Relaxed structures: NiNb2S6

Sheets with different numbers of layers were taken from layered NiNb2S6, stacked as in the bulk. Each sheet stands free in vacuum, and its atoms and in-plane lattice relaxed.

NiNb2S6 (C2/m), relaxed in rVV10 (our DFT code):
{"group": "C2/m", "cell": {"a": 11.934, "b": 3.313, "c": 9.995, "beta": 117.61}, "sites": [["Nb", "4i", 0.1821, 0.5, 0.2882], ["Ni", "2a", 0, 0, 0], ["S", "4i", 0.005, 0, 0.2254], ["S", "4i", 0.1566, 0.5, 0.538], ["S", "4i", 0.2095, 0, 0.1183]]}

NiNb2S6 (C2/m), relaxed in LDA (SIESTA):
{"group": "C2/m", "cell": {"a": 11.478, "b": 3.213, "c": 9.656, "beta": 117.08}, "sites": [["Nb", "4i", 0.1802, 0.5, 0.2856], ["Ni", "2a", 0, 0, 0], ["S", "4i", 0.0004, 0, 0.2263], ["S", "4i", 0.1548, 0.5, 0.5375], ["S", "4i", 0.2125, 0, 0.1149]]}

A sheet of NiNb2S6 (C2/m), 1 layer, relaxed in r2SCAN+rVV10 (our DFT code):
9
Lattice="8.959 -0.0102 0 -0.5961 3.2235 0 0 0 16.5493" pbc="T T F"
S 1.262 0.233 6.507
S 4.203 0.777 6.972
S 6.595 2.886 7.031
Nb 2.259 2.085 7.816
Ni 0 0 8.275
Nb 6.104 1.129 8.733
S 1.768 0.327 9.518
S 4.16 2.436 9.577
S 7.101 2.98 10.043

A sheet of NiNb2S6 (C2/m), 1 layer, relaxed in rVV10 (our DFT code):
9
Lattice="9.0663 -0.006 0 -0.6017 3.2537 0 0 0 16.5493" pbc="T T F"
S 1.281 0.237 6.479
S 4.25 0.786 6.951
S 6.673 2.916 7.01
Nb 2.283 2.105 7.813
Ni 0 0 8.275
Nb 6.182 1.143 8.736
S 1.792 0.331 9.54
S 4.215 2.462 9.598
S 7.183 3.011 10.071

A sheet of NiNb2S6 (C2/m), 1 layer, relaxed in LDA (SIESTA):
9
Lattice="8.7937 -0.0044 0 -0.5831 3.1531 0 0 0 16.5493" pbc="T T F"
S 1.223 0.226 6.489
S 4.136 0.765 6.989
S 6.475 2.828 7.004
Nb 2.191 2.036 7.83
Ni 0 0 8.275
Nb 6.02 1.113 8.719
S 1.736 0.321 9.546
S 4.075 2.384 9.56
S 6.987 2.923 10.06

A sheet of NiNb2S6 (C2/m), 2 layers, relaxed in r2SCAN+rVV10 (our DFT code):
18
Lattice="8.9754 -0.0076 0 -0.5962 3.2244 0 0 0 22.4497" pbc="T T F"
S 1.261 0.233 6.507
S 4.203 0.777 6.96
S 6.612 2.89 7.018
Nb 2.262 2.086 7.811
Ni 8.376 3.216 8.274
Nb 6.107 1.129 8.715
S 1.77 0.327 9.515
S 4.167 2.438 9.566
S 7.095 2.979 10.025
S 0.122 1.69 12.425
S 6.043 1.117 12.934
S 3.051 2.231 12.884
Nb 1.706 0.316 13.735
Ni 7.816 1.445 14.176
Nb 4.955 2.584 14.638
S 0.605 1.779 15.431
S 3.611 0.668 15.49
S 6.552 1.212 15.942

A sheet of NiNb2S6 (C2/m), 2 layers, relaxed in rVV10 (our DFT code):
18
Lattice="9.0858 -0.0031 0 -0.6019 3.2552 0 0 0 22.4497" pbc="T T F"
S 1.274 0.236 6.474
S 4.245 0.785 6.935
S 6.686 2.92 6.992
Nb 2.281 2.105 7.802
Ni 8.474 3.25 8.269
Nb 6.18 1.143 8.712
S 1.789 0.331 9.529
S 4.215 2.463 9.584
S 7.172 3.009 10.046
S 0.136 1.708 12.404
S 6.121 1.132 12.921
S 3.093 2.255 12.866
Nb 1.731 0.32 13.738
Ni 7.92 1.464 14.181
Nb 5.028 2.613 14.647
S 3.665 0.678 15.515
S 0.623 1.798 15.458
S 6.637 1.227 15.975

A sheet of NiNb2S6 (C2/m), 2 layers, relaxed in LDA (SIESTA):
18
Lattice="8.8218 -0.001 0 -0.5837 3.1566 0 0 0 22.4497" pbc="T T F"
S 1.214 0.225 6.62
S 4.132 0.764 7.1
S 6.497 2.834 7.114
Nb 2.191 2.037 7.948
Ni 8.228 3.154 8.404
Nb 6.023 1.114 8.817
S 1.735 0.321 9.663
S 4.08 2.387 9.677
S 6.977 2.922 10.164
S 0.12 1.655 12.286
S 5.946 1.1 12.786
S 3.017 2.19 12.773
Nb 1.658 0.307 13.633
Ni 7.691 1.422 14.046
Nb 4.906 2.539 14.501
S 3.548 0.656 15.349
S 0.6 1.743 15.336
S 6.467 1.196 15.829
